Relaxed structures: GeBi4Te7

In GeBi4Te7, one Bi atom in 12 (site 2 of 2) was replaced by Gd or Er. All runs used one cell of 36 atoms, in which the atoms and the lattice relaxed.

GeBi4Te7 (P-3m1), relaxed in rVV10 (our DFT code):
{"group": "P-3m1", "cell": {"a": 4.461, "c": 24.135}, "sites": [["Bi", "2d", "1/3", "2/3", 0.1569], ["Bi", "2d", "1/3", "2/3", 0.4139], ["Ge", "1a", 0, 0, 0], ["Te", "1b", 0, 0, 0.5], ["Te", "2c", 0, 0, 0.2298], ["Te", "2d", "1/3", "2/3", 0.6591], ["Te", "2d", "1/3", "2/3", 0.9303]]}

Er substituting for Bi (site 2 of 2) in GeBi4Te7 (P-3m1), 1 in 12, spin-polarized, relaxed in rVV10 (our DFT code):
{"group": "P31m", "cell": {"a": 7.705, "c": 24.267}, "sites": [["Bi", "1a", 0, 0, 0.8424], ["Bi", "2b", "1/3", "2/3", 0.5892], ["Bi", "2b", "1/3", "2/3", 0.8434], ["Bi", "3c", 0, 0.6658, 0.4141], ["Bi", "3c", 0, 0.6671, 0.1567], ["Er", "1a", 0, 0, 0.578], ["Ge", "3c", 0, 0.3343, 0.9998], ["Te", "1a", 0, 0, 0.0704], ["Te", "1a", 0, 0, 0.3428], ["Te", "2b", "1/3", "2/3", 0.0701], ["Te", "2b", "1/3", "2/3", 0.341], ["Te", "3c", 0, 0.3276, 0.5008], ["Te", "3c", 0, 0.3326, 0.771], ["Te", "3c", 0, 0.3335, 0.2295], ["Te", "3c", 0, 0.6654, 0.9312], ["Te", "3c", 0, 0.6772, 0.6564]]}

Er substituting for Bi (site 2 of 2) in GeBi4Te7 (P-3m1), 1 in 12, spin-polarized, relaxed in r2SCAN+rVV10 (VASP):
{"group": "P31m", "cell": {"a": 7.549, "c": 24.411}, "sites": [["Bi", "1a", 0, 0, 0.1534], ["Bi", "2b", "1/3", "2/3", 0.1522], ["Bi", "2b", "1/3", "2/3", 0.4129], ["Bi", "3c", 0, 0.332, 0.8472], ["Bi", "3c", 0, 0.3335, 0.5846], ["Er", "1a", 0, 0, 0.4231], ["Ge", "3c", 0, 0.664, 0.9999], ["Te", "1a", 0, 0, 0.6548], ["Te", "1a", 0, 0, 0.932], ["Te", "2b", "1/3", "2/3", 0.656], ["Te", "2b", "1/3", "2/3", 0.9322], ["Te", "3c", 0, 0.3231, 0.3469], ["Te", "3c", 0, 0.3341, 0.0665], ["Te", "3c", 0, 0.6664, 0.7759], ["Te", "3c", 0, 0.667, 0.2234], ["Te", "3c", 0, 0.6736, 0.4993]]}
